Relaxed structures from a DFT study of B on Ge's site in GeSi (F-43m)

They can include metastable forms and reference structures, such as a clean host or a free molecule. Learned potentials proposed many of the starting structures, and made any amorphous part.

A periodic cell (BGe26Si27, charge -1), relaxed in r2SCAN:
54
Lattice="-8.3202 0 8.3202 0 8.3202 8.3202 -8.3202 8.3202 0" pbc="T T T"
Ge -5.552 2.782 2.769
Si -6.934 6.938 4.14
Si -9.713 9.719 4.149
Si -4.16 4.173 4.159
Ge -2.769 2.782 5.549
Ge -5.549 5.56 5.545
Ge -8.321 8.32 5.537
Si -6.925 4.158 6.927
Si -9.705 6.936 6.933
Si -4.144 6.937 6.933
Si -12.487 9.719 6.928
Si -6.933 9.711 6.934
Si -9.706 12.507 6.934
Ge -8.319 5.535 8.32
Ge -11.1 8.319 8.319
Ge -5.539 8.319 8.321
Ge -13.918 11.041 8.331
Ge -8.32 11.102 8.32
Ge -11.053 13.909 8.35
B -8.316 16.601 8.325
Si -15.44 9.537 9.518
Si -9.549 15.433 9.544
Si -9.713 4.158 9.715
Si -12.498 6.938 9.707
Si -6.933 6.936 9.709
Si -9.705 9.711 9.708
Si -4.152 9.719 9.714
Si -12.483 12.474 9.698
Si -6.934 12.508 9.707
Ge -13.918 8.349 11.041
Ge -16.627 11.043 11.042
Ge -11.093 5.56 11.092
Ge -8.319 8.319 11.104
Ge -11.098 11.089 11.1
Ge -13.864 13.856 11.096
Ge -8.355 13.909 11.051
Ge -11.054 16.626 11.052
Si -9.707 6.937 12.499
Si -12.478 9.688 12.482
Si -6.926 9.719 12.492
Si -15.262 12.475 12.478
Si -9.695 12.473 12.486
Si -12.479 15.258 12.482
Ge -11.04 8.346 13.921
Ge -8.332 11.041 13.921
Ge -13.86 11.089 13.863
Ge -16.608 13.909 13.909
Ge -11.094 13.855 13.866
Ge -13.907 16.627 13.91
Si -12.474 12.474 15.266
Si -9.516 9.532 15.447
Si -15.412 15.432 15.415
Ge -11.041 11.04 16.631
Ge -13.907 13.909 16.608

A periodic cell (BGe63Si64, charge -1), relaxed in r2SCAN:
128
Lattice="-11.0936 0 11.0936 0 11.0936 11.0936 -11.0936 11.0936 0" pbc="T T T"
B -11.094 11.092 0.001
Ge -5.542 2.776 2.771
Ge -8.324 5.553 2.771
Si -9.708 9.708 4.149
Si -12.484 12.483 4.145
Si -4.16 4.167 4.159
Si -6.934 6.938 4.159
Ge -2.771 2.776 5.541
Ge -5.547 5.554 5.547
Ge -8.324 8.326 5.544
Ge -11.098 11.096 5.538
Ge -8.323 2.776 5.552
Si -6.934 4.167 6.933
Si -9.71 6.934 6.93
Si -4.161 6.939 6.934
Si -12.486 9.708 6.926
Si -6.932 9.711 6.931
Si -15.259 12.486 6.927
Si -9.71 12.481 6.928
Si -12.481 15.26 6.929
Ge -5.551 2.776 8.322
Ge -8.324 5.55 8.323
Ge -2.771 5.554 8.322
Ge -11.1 8.321 8.317
Ge -5.545 8.327 8.324
Ge -13.872 11.097 8.315
Ge -8.321 11.098 8.318
Ge -11.094 13.872 8.317
Si -9.704 4.149 9.704
Si -12.479 6.928 9.707
Si -6.931 6.934 9.709
Si -15.26 9.707 9.702
Si -9.706 9.705 9.706
Si -4.149 9.707 9.708
Si -18.04 12.484 9.703
Si -12.482 12.483 9.705
Si -6.93 12.479 9.709
Si -15.257 15.261 9.707
Si -9.707 15.26 9.705
Si -12.481 18.041 9.706
Ge -11.093 5.537 11.094
Ge -13.87 8.32 11.089
Ge -8.318 8.321 11.1
Ge -16.648 11.096 11.089
Ge -11.095 11.093 11.094
Ge -5.539 11.095 11.098
Ge -19.472 13.81 11.104
Ge -13.87 13.872 11.095
Ge -8.319 13.871 11.092
Ge -16.643 16.641 11.106
Ge -11.094 16.649 11.093
Ge -13.808 19.474 11.106
Si -20.975 12.306 12.305
Si -12.304 20.977 12.303
Si -12.482 4.148 12.483
Si -15.256 6.933 12.478
Si -9.707 6.928 12.481
Si -18.038 9.708 12.479
Si -12.481 9.704 12.482
Si -6.927 9.708 12.486
Si -15.257 12.48 12.478
Si -9.706 12.482 12.482
Si -4.146 12.484 12.483
Si -18.055 15.224 12.472
Si -12.482 15.261 12.482
Si -6.931 15.259 12.48
Si -9.707 18.04 12.48
Si -15.225 18.055 12.469
Ge -19.473 11.104 13.808
Ge -22.176 13.81 13.809
Ge -11.106 19.474 13.808
Ge -13.809 22.174 13.808
Ge -13.863 5.549 13.864
Ge -16.643 8.326 13.863
Ge -11.088 8.321 13.871
Ge -13.867 11.097 13.87
Ge -8.316 11.097 13.873
Ge -16.649 13.864 13.867
Ge -11.095 13.872 13.87
Ge -19.413 16.632 13.868
Ge -13.869 16.651 13.869
Ge -16.63 19.411 13.87
Si -18.056 12.468 15.225
Si -20.808 15.224 15.225
Si -12.468 18.055 15.225
Si -15.226 20.81 15.226
Si -12.478 6.934 15.257
Si -15.256 9.71 15.256
Si -9.702 9.708 15.261
Si -12.477 12.48 15.259
Si -6.928 12.486 15.259
Si -15.252 15.249 15.252
Si -9.707 15.26 15.257
Si -18.025 18.025 15.255
Ge -13.863 8.327 16.644
Ge -16.64 11.106 16.641
Ge -19.414 13.865 16.632
Ge -13.866 13.865 16.649
Ge -22.175 16.641 16.639
Ge -16.64 16.634 16.642
Ge -11.106 16.64 16.642
Ge -13.869 19.411 16.63
Ge -16.641 22.178 16.641
Ge -11.089 11.095 16.651
Ge -19.412 19.411 16.651
Si -12.479 9.707 18.039
Si -9.703 12.483 18.042
Si -18.029 15.25 18.03
Si -15.254 18.025 18.027
Si -15.224 12.47 18.057
Si -12.472 15.224 18.056
Si -20.811 18.055 18.057
Si -18.054 20.81 18.055
Ge -16.633 13.864 19.416
Ge -13.867 16.633 19.414
Ge -19.412 16.651 19.414
Ge -16.651 19.41 19.413
Ge -13.808 11.104 19.473
Ge -11.104 13.81 19.473
Ge -22.175 19.475 19.474
Ge -19.472 22.175 19.473
Si -15.225 15.224 20.808
Si -18.055 18.055 20.814
Si -12.305 12.306 20.975
Si -20.977 20.978 20.978
Ge -13.809 13.81 22.176
Ge -16.638 16.639 22.177
Ge -19.473 19.474 22.176

A periodic cell (BGe26Si27, charge -1), relaxed in HSE06:
54
Lattice="-8.3202 0 8.3202 0 8.3202 8.3202 -8.3202 8.3202 0" pbc="T T T"
Ge -5.549 2.781 2.772
Si -6.933 6.937 4.145
Si -4.161 4.174 4.159
Si -9.713 9.718 4.152
Ge -2.772 2.781 5.547
Ge -5.548 5.556 5.546
Ge -8.321 8.319 5.539
Si -6.927 4.16 6.928
Si -9.707 6.937 6.933
Si -4.148 6.936 6.933
Si -12.486 9.718 6.927
Si -6.934 9.711 6.933
Si -9.707 12.5 6.932
Ge -8.319 5.538 8.321
Ge -11.099 8.319 8.32
Ge -5.54 8.319 8.322
Ge -13.913 11.045 8.327
Ge -8.32 11.1 8.32
Ge -11.054 13.906 8.341
B -8.316 16.608 8.325
Si -15.433 9.542 9.525
Si -9.55 15.428 9.546
Si -9.712 4.16 9.713
Si -12.493 6.937 9.707
Si -6.932 6.937 9.709
Si -9.705 9.711 9.708
Si -4.154 9.718 9.714
Si -12.482 12.477 9.7
Si -6.933 12.502 9.708
Ge -13.913 8.341 11.046
Ge -16.632 11.045 11.046
Ge -11.093 5.556 11.093
Ge -8.318 8.319 11.102
Ge -11.097 11.09 11.099
Ge -13.864 13.857 11.097
Ge -8.346 13.906 11.053
Ge -11.053 16.63 11.052
Si -9.707 6.936 12.494
Si -12.479 9.694 12.482
Si -6.926 9.718 12.489
Si -15.261 12.477 12.479
Si -9.698 12.477 12.484
Si -12.479 15.259 12.481
Ge -11.045 8.338 13.917
Ge -8.327 11.044 13.917
Ge -13.861 11.09 13.864
Ge -16.616 13.906 13.908
Ge -11.094 13.857 13.866
Ge -13.906 16.629 13.909
Si -12.475 12.476 15.264
Si -9.523 9.537 15.439
Si -15.412 15.428 15.414
Ge -11.044 11.043 16.635
Ge -13.906 13.906 16.616

A periodic cell (BGe26Si27, net moment 1 μB), relaxed in HSE06:
54
Lattice="-8.3202 0 8.3202 0 8.3202 8.3202 -8.3202 8.3202 0" pbc="T T T"
Ge -5.552 2.791 2.769
Si -6.936 6.934 4.14
Si -9.716 9.712 4.147
Si -4.163 4.17 4.156
Ge -2.775 2.791 5.543
Ge -5.551 5.566 5.542
Ge -8.324 8.33 5.535
Si -6.93 4.156 6.925
Si -9.71 6.933 6.928
Si -4.15 6.932 6.929
Si -12.489 9.712 6.923
Si -6.937 9.707 6.93
Si -9.71 12.496 6.928
Ge -5.595 2.736 8.326
Ge -8.322 5.55 8.317
Ge -11.102 8.329 8.316
Ge -5.543 8.329 8.318
Ge -8.323 11.109 8.317
Ge -11.055 13.918 8.338
B -8.317 16.624 8.322
Si -15.437 9.538 9.521
Si -9.55 15.426 9.54
Si -9.714 4.155 9.71
Si -12.497 6.933 9.704
Si -6.934 6.932 9.706
Si -9.708 9.707 9.704
Si -4.156 9.712 9.711
Si -12.483 12.475 9.696
Si -6.935 12.498 9.704
Ge -8.312 2.737 11.044
Ge -2.737 8.314 11.05
Ge -13.917 8.354 11.042
Ge -8.348 13.917 11.048
Ge -5.546 5.546 11.094
Ge -11.096 5.567 11.09
Ge -8.321 8.329 11.099
Ge -11.099 11.1 11.095
Si -9.71 6.932 12.492
Si -12.482 9.693 12.478
Si -6.929 9.712 12.486
Si -15.264 12.475 12.477
Si -9.7 12.475 12.479
Si -12.482 15.256 12.478
Ge -11.047 8.351 13.914
Ge -13.865 11.1 13.861
Ge -8.332 11.056 13.912
Ge -16.62 13.918 13.906
Ge -11.098 13.866 13.862
Ge -13.908 16.634 13.905
Si -12.48 12.474 15.261
Si -9.526 9.533 15.435
Si -15.417 15.427 15.412
Ge -11.048 11.055 16.629
Ge -13.91 13.918 16.613

A periodic cell (BGe26Si27, charge -1), relaxed in DD-RSH-CAM:
54
Lattice="-8.3202 0 8.3202 0 8.3202 8.3202 -8.3202 8.3202 0" pbc="T T T"
Ge -5.552 2.782 2.769
Si -6.934 6.938 4.14
Si -9.713 9.719 4.149
Si -4.16 4.173 4.159
Ge -2.769 2.782 5.549
Ge -5.549 5.56 5.545
Ge -8.321 8.32 5.537
Si -6.925 4.158 6.927
Si -9.705 6.936 6.933
Si -4.144 6.937 6.933
Si -12.487 9.719 6.928
Si -6.933 9.711 6.934
Si -9.706 12.507 6.934
Ge -8.319 5.535 8.32
Ge -11.1 8.319 8.319
Ge -5.539 8.319 8.321
Ge -13.918 11.041 8.331
Ge -8.32 11.102 8.32
Ge -11.053 13.909 8.35
B -8.316 16.601 8.325
Si -15.44 9.537 9.518
Si -9.549 15.433 9.544
Si -9.713 4.158 9.715
Si -12.498 6.938 9.707
Si -6.933 6.936 9.709
Si -9.705 9.711 9.708
Si -4.152 9.719 9.714
Si -12.483 12.474 9.698
Si -6.934 12.508 9.707
Ge -13.918 8.349 11.041
Ge -16.627 11.043 11.042
Ge -11.093 5.56 11.092
Ge -8.319 8.319 11.104
Ge -11.098 11.089 11.1
Ge -13.864 13.856 11.096
Ge -8.355 13.909 11.051
Ge -11.054 16.626 11.052
Si -9.707 6.937 12.499
Si -12.478 9.688 12.482
Si -6.926 9.719 12.492
Si -15.262 12.475 12.478
Si -9.695 12.473 12.486
Si -12.479 15.258 12.482
Ge -11.04 8.346 13.921
Ge -8.332 11.041 13.921
Ge -13.86 11.089 13.863
Ge -16.608 13.909 13.909
Ge -11.094 13.855 13.866
Ge -13.907 16.627 13.91
Si -12.474 12.474 15.266
Si -9.516 9.532 15.447
Si -15.412 15.432 15.415
Ge -11.041 11.04 16.631
Ge -13.907 13.909 16.608

A periodic cell (BGe26Si27, net moment 1 μB), relaxed in DD-RSH-CAM:
54
Lattice="-8.3202 0 8.3202 0 8.3202 8.3202 -8.3202 8.3202 0" pbc="T T T"
Ge -5.554 2.791 2.766
Si -6.936 6.935 4.135
Si -9.717 9.714 4.145
Si -4.164 4.171 4.155
Ge -2.774 2.792 5.544
Ge -5.552 5.571 5.542
Ge -8.325 8.33 5.533
Si -6.928 4.154 6.923
Si -9.71 6.933 6.929
Si -4.145 6.934 6.929
Si -12.492 9.714 6.922
Si -6.936 9.707 6.93
Si -9.71 12.502 6.929
Ge -5.6 2.732 8.329
Ge -8.323 5.547 8.317
Ge -11.104 8.331 8.315
Ge -5.541 8.329 8.319
Ge -8.323 11.111 8.316
Ge -11.055 13.92 8.346
B -8.317 16.62 8.321
Si -15.443 9.531 9.514
Si -9.548 15.431 9.538
Si -9.716 4.153 9.711
Si -12.501 6.935 9.704
Si -6.935 6.932 9.706
Si -9.709 9.708 9.705
Si -4.153 9.713 9.712
Si -12.484 12.472 9.694
Si -6.937 12.503 9.704
Ge -8.308 2.733 11.039
Ge -13.92 8.361 11.038
Ge -8.356 13.92 11.047
Ge -11.056 16.63 11.049
Ge -11.096 5.57 11.089
Ge -8.321 8.33 11.101
Ge -11.1 11.1 11.097
Ge -13.867 13.864 11.094
Si -9.71 6.933 12.497
Si -12.481 9.688 12.479
Si -6.927 9.713 12.49
Si -15.266 12.472 12.476
Si -9.696 12.471 12.481
Si -12.482 15.255 12.478
Ge -11.043 8.358 13.918
Ge -13.863 11.099 13.86
Ge -8.335 11.052 13.917
Ge -16.611 13.92 13.907
Ge -11.097 13.864 13.862
Ge -13.909 16.63 13.906
Si -12.479 12.472 15.262
Si -9.52 9.529 15.442
Si -15.418 15.431 15.415
Ge -11.044 11.051 16.625
Ge -13.911 13.919 16.606
